Relaxed structures: Ge4Si

In Ge4Si, one Ge atom in 24 (site 4 of 4) was replaced by Ga or As. All runs used one cell of 30 atoms, in which the atoms and the lattice relaxed.

Ge4Si (C2/m), relaxed in PBE (GPAW):
{"group": "C2/m", "cell": {"a": 6.988, "b": 4.037, "c": 16.585, "beta": 98.04}, "sites": [["Ge", "4i", 0.0761, 0.5, 0.7286], ["Ge", "4i", 0.127, 0.5, 0.8804], ["Ge", "4i", 0.1752, 0, 0.5257], ["Ge", "4i", 0.2256, 0, 0.6772], ["Si", "4i", 0.0239, 0, 0.0719]]}

Ga substituting for Ge (site 4 of 4) in Ge4Si (C2/m), 1 in 24, relaxed in PBE (GPAW):
30
Lattice="-0.0037 -6.9987 0.0001 -6.0556 3.4962 -0.0002 2.018 -1.1651 -16.3979" pbc="T T T"
Si -0.004 -4.666 -15.211
Si -2.02 -1.165 -15.211
Si -4.036 2.33 -15.219
Ge -4.039 -2.338 -14.439
Ge 0.002 -2.332 -14.439
Ge -2.021 1.167 -14.434
Ge -4.038 -2.344 -11.941
Ge 0.007 -2.329 -11.941
Ge -2.025 1.169 -11.938
Ge -2.006 -3.495 -11.091
Ge -4.036 -0.018 -11.091
Ge -0.008 0.004 -11.091
Ge -2.034 -3.505 -8.603
Ge -4.04 0.011 -8.603
Ge 0.009 -0.005 -8.602
Ge -0.002 -4.667 -7.811
Ge -2.019 -1.168 -7.811
Ga -4.035 2.33 -7.782
Ge -0.005 -4.664 -5.305
Ge -2.022 -1.166 -5.306
Ge -4.042 2.333 -5.303
Ge -4.04 -2.343 -4.457
Ge 0.005 -2.328 -4.457
Ge -2.028 1.171 -4.458
Ge -4.04 -2.328 -1.959
Ge -0.007 -2.336 -1.959
Ge -2.015 1.164 -1.96
Si -2.024 -3.502 -1.181
Si -4.038 0.001 -1.181
Si 0.003 -0.002 -1.187

As substituting for Ge (site 4 of 4) in Ge4Si (C2/m), 1 in 24, relaxed in PBE (GPAW):
30
Lattice="0.0084 -7.0159 0.0088 -6.0886 3.5152 -0.0176 1.9937 -1.1511 -16.4573" pbc="T T T"
Si -0.031 -4.656 -15.277
Si -2.063 -1.146 -15.286
Si -4.099 2.367 -15.291
Ge -4.093 -2.308 -14.514
Ge -0.039 -2.317 -14.505
Ge -2.071 1.196 -14.519
Ge -4.08 -2.311 -12.008
Ge -0.03 -2.327 -11.999
Ge -2.049 1.183 -12.013
Ge -2.064 -3.496 -11.176
Ge -4.084 0.034 -11.184
Ge -0.022 0.013 -11.177
Ge -2.007 -3.475 -8.686
Ge -4.074 -0.025 -8.695
Ge -0.053 0.03 -8.687
Ge -0.015 -4.661 -7.767
Ge -2.051 -1.158 -7.776
As -4.079 2.355 -7.827
Ge 0.001 -4.675 -5.281
Ge -2.031 -1.164 -5.29
Ge -4.055 2.341 -5.279
Ge -4.061 -2.322 -4.465
Ge -0.011 -2.338 -4.456
Ge -2.028 1.171 -4.457
Ge -4.05 -2.339 -1.962
Ge 0.009 -2.339 -1.953
Ge -2.03 1.172 -1.953
Si -2.023 -3.504 -1.182
Si -4.057 0.003 -1.191
Si 0.002 -0.001 -1.181
